Crystal record: YInCu2Sn2S6 (C2)

YInCu2Sn2S6 was derived from YCuSnS3 (Ama2) by replacing 50% of the Y by In in an ordered pattern.

VASP relaxed the cell in r2SCAN, with PBE PAW potentials (S, Cu, Y_sv, In_d, Sn_d), a 500 eV cutoff, Gaussian smearing of 0.02 eV. That geometry also served for the hybrid HSE06 (VASP). A copy was also relaxed with PBEsol (GPAW).

Computing times, on virtual CPUs of a shared Intel Xeon server
Method | k-points | One run
r2SCAN (VASP) | 3×7×7 | not given
PBEsol (GPAW) | 3×7×7 | 2.8 min on 6 CPUs
LAK (VASP) | 3×7×7 | not given
HSE06 (VASP) | 2×4×4 | not given
One run is the wall time to compute the 12-atom cell from scratch, at fixed geometry with those k-points, plus any analysis of its bands, orbitals and charges, which differs between methods.

The formation energy's elemental references include the S8 molecule. Optical values are for the mean permittivity over polarisations, from direct transitions, broadened by 0.1 eV or more, and lack excitons, local fields and phonons. They have a k-mesh of their own (4×10×10), which can leave them a few per cent off. For HSE06 they come from the transitions of r2SCAN, all moved by the difference between the direct gaps, which can jump by a few tenths of an eV where that gap changes its k-point or its bands. The onset of absorption is not the band gap. In tests on known crystals, it was typically 23% too low in PBEsol and 8% too low in r2SCAN, but 9% too high with the hybrid HSE06. In tests on transparent crystals, the index at 589 nm was typically 11% too high in PBEsol and 6% too high in r2SCAN, and 3 or 4% off with the hybrid HSE06.

Property | r2SCAN | HSE06 | PBEsol
Band gap (eV) | 0.97 | 1.56 | 0.52
Formation energy (eV/atom) | −0.843 | n/a | −0.763
Volume per atom (Å³) | 21.52 | n/a | 20.30
Onset of strong absorption (10 per μm), in eV | 1.85 | 2.37 | 1.56
Reflectance at 589 nm (%) | 32.9 | 31.3 | 38.3
Refractive index at 589 nm | 3.50 | 3.53 | 3.94

In r2SCAN the gap is indirect; the valence edge is mainly Cu d and S p.

At 0 K, the machine-learned potential MACE-MPA-0 finds no imaginary vibration in a supercell of 48 atoms. Local-orbital PBEsol in the program SIESTA relaxes the crystal into a higher symmetry, or very nearly so. Its r2SCAN energy of mixing from YCuSnS3 and InCuSnS3 in the Ama2 structure is +3 meV/atom.

data_YInCu2Sn2S6
_symmetry_space_group_name_H-M 'C2'
_symmetry_Int_Tables_number 5
_cell_length_a 12.613
_cell_length_b 3.967
_cell_length_c 10.323
_cell_angle_alpha 90
_cell_angle_beta 90.78
_cell_angle_gamma 90
loop_
_atom_site_label
_atom_site_fract_x
_atom_site_fract_y
_atom_site_fract_z
S1 0.0763 0.0111 0.2483
S2 0.3722 0.9863 0.0631
S3 0.1392 0.4942 0.5677
Cu1 0.4714 0.028 0.2592
In1 0 0.0012 0
Y1 0 0.9967 0.5
Sn1 0.2437 0.1603 0.7557